Relaxed structures: InGaAs2

Films of InGaAs2 with (11-20) faces were cut to different thicknesses. Each has the bulk's composition, and bare surfaces. Indices refer to the conventional cell of the ordered crystal (R3m). On the cubic axes of the simpler crystal in which Ga and In aren't told apart, (11-20) is of the type {110}. The in-plane lattice was held at the bulk's, and all atoms relaxed.

The (11-20) surface of InGaAs2 (R3m), 6.2 Å film, relaxed in r2SCAN:
12
Lattice="7.236 0.0003 0 -2.3959 6.8018 0 0 0 17.1531" pbc="T T F"
As -1.105 3.492 6.171
As 1.104 6.739 6.358
In 5.869 0.974 6.793
Ga 1.021 4.368 6.941
Ga 2.617 0.691 8.577
As 2.506 3.232 8.577
In 5.054 4.105 8.577
As -2.138 6.738 8.577
Ga 1.021 4.368 10.213
In 5.869 0.974 10.36
As 1.104 6.739 10.795
As -1.105 3.492 10.982

The (11-20) surface of InGaAs2 (R3m), 8.3 Å film, relaxed in r2SCAN:
16
Lattice="7.236 0.0003 0 -2.3959 6.8018 0 0 0 19.2296" pbc="T T F"
As -1.082 3.479 6.081
As 1.1 6.743 6.403
In 5.829 1.03 6.929
Ga 0.964 4.381 7.029
In 4.948 4.174 8.346
Ga 2.53 0.757 8.523
As 2.453 3.274 8.614
As -2.198 6.771 8.672
As -1 3.37 10.558
As 1.256 6.675 10.616
Ga 1.332 4.157 10.706
In 6.146 0.773 10.883
Ga 2.162 0.98 12.201
In 4.631 4.431 12.301
As 2.298 3.342 12.826
As 0.116 0.079 13.149

The (11-20) surface of InGaAs2 (R3m), 10.4 Å film, relaxed in r2SCAN:
20
Lattice="7.236 0.0003 0 -2.3959 6.8018 0 0 0 21.3061" pbc="T T F"
As -1.122 3.526 6.115
As 1.066 6.76 6.414
In 5.797 1.052 6.849
Ga 0.945 4.399 7.036
In 4.946 4.173 8.43
As -2.197 6.778 8.536
Ga 2.523 0.761 8.561
As 2.442 3.277 8.62
In 6.111 0.773 10.653
As -1.05 3.398 10.653
Ga 1.292 4.19 10.653
As 1.205 6.709 10.653
Ga 2.523 0.761 12.746
As 2.442 3.277 12.686
As -2.197 6.778 12.77
In 4.946 4.173 12.876
Ga 0.945 4.399 14.27
In 5.797 1.052 14.457
As 1.066 6.76 14.893
As -1.122 3.526 15.191

The (11-20) surface of InGaAs2 (R3m), 12.5 Å film, relaxed in r2SCAN:
24
Lattice="7.236 0.0003 0 -2.3959 6.8018 0 0 0 23.3826" pbc="T T F"
As -1.111 3.519 6.067
As 1.059 6.77 6.44
In 5.795 1.066 6.876
Ga 0.93 4.403 7.044
In 4.915 4.196 8.343
Ga 2.5 0.778 8.573
As 2.427 3.293 8.637
As -2.22 6.79 8.586
As -1.046 3.397 10.533
In 6.096 0.789 10.728
Ga 1.276 4.199 10.688
As 1.197 6.714 10.663
Ga 2.474 0.798 12.695
As 2.395 3.313 12.72
In 4.898 4.189 12.655
As -2.244 6.798 12.849
As 1.229 6.694 14.746
As -1.022 3.389 14.796
Ga 1.302 4.178 14.809
In 6.113 0.795 15.039
Ga 2.128 1.002 16.338
In 4.597 4.466 16.507
As 2.257 3.369 16.943
As 0.087 0.119 17.316

The (11-20) surface of InGaAs2 (R3m), 12.5 Å film, relaxed in PBEsol:
24
Lattice="7.2163 -0.0001 0 -2.3897 6.7841 0 0 0 23.3826" pbc="T T F"
As -1.113 3.513 6.069
As 1.05 6.752 6.448
In 5.768 1.073 6.914
Ga 0.922 4.389 7.075
In 4.903 4.186 8.342
Ga 2.502 0.771 8.584
As -2.212 6.772 8.604
As 2.428 3.278 8.652
As -1.043 3.389 10.525
In 6.079 0.788 10.739
Ga 1.277 4.188 10.69
As 1.196 6.694 10.665
In 4.884 4.18 12.643
Ga 2.472 0.795 12.692
As 2.391 3.302 12.717
As -2.238 6.781 12.858
As 1.233 6.67 14.731
As -1.018 3.38 14.778
Ga 1.307 4.163 14.799
In 6.098 0.794 15.041
Ga 2.116 0.997 16.308
In 4.574 4.465 16.469
As 2.245 3.36 16.934
As 0.082 0.121 17.313
